Relaxed structures: CdTe

Films of CdTe with (10-10) faces were cut to different thicknesses. Each has the bulk's composition, and bare surfaces. The in-plane lattice was held at the bulk's, and all atoms relaxed.

The (10-10) surface of CdTe (P63mc), 4.0 Å film, relaxed in PBE (VASP):
4
Lattice="4.6756 0 0 0 7.6654 0 0 0 14.3497" pbc="T T F"
Te 2.338 6.53 6.129
Cd 0 0.184 6.99
Cd 2.338 4.017 7.359
Te 0 2.697 8.221

The (10-10) surface of CdTe (P63mc), 8.1 Å film, relaxed in PBE (VASP):
8
Lattice="4.6756 0 0 0 7.6654 0 0 0 18.399" pbc="T T F"
Te 2.338 6.734 6.209
Cd 2.338 4.175 7.213
Cd 0 7.436 7.677
Te 0 2.748 7.936
Te 0 6.581 10.463
Cd 0 3.603 10.722
Cd 2.338 0.342 11.186
Te 2.338 2.901 12.19

The (10-10) surface of CdTe (P63mc), 12.1 Å film, relaxed in PBE (VASP):
12
Lattice="4.6756 0 0 0 7.6654 0 0 0 22.4482" pbc="T T F"
Te 2.338 6.786 6.223
Cd 2.338 4.217 7.187
Cd 0 7.477 7.698
Te 0 2.782 7.899
Te 0 6.629 10.47
Cd 0 3.748 10.628
Cd 2.338 7.581 11.82
Te 2.338 2.797 11.978
Te 2.338 6.615 14.55
Cd 2.338 3.645 14.751
Cd 0 0.384 15.261
Te 0 2.953 16.225

The (10-10) surface of CdTe (P63mc), 16.2 Å film, relaxed in PBE (VASP):
16
Lattice="4.6756 0 0 0 7.6654 0 0 0 26.4975" pbc="T T F"
Te 2.338 6.813 6.232
Cd 2.338 4.238 7.176
Cd 0 7.491 7.714
Te 0 2.801 7.878
Te 0 6.654 10.486
Cd 0 3.777 10.599
Cd 2.338 7.6 11.845
Te 2.338 2.811 11.941
Te 2.338 6.644 14.556
Cd 2.338 3.768 14.653
Cd 0 7.61 15.898
Te 0 2.821 16.012
Te 0 6.634 18.619
Cd 0 3.659 18.784
Cd 2.338 0.405 19.322
Te 2.338 2.981 20.266
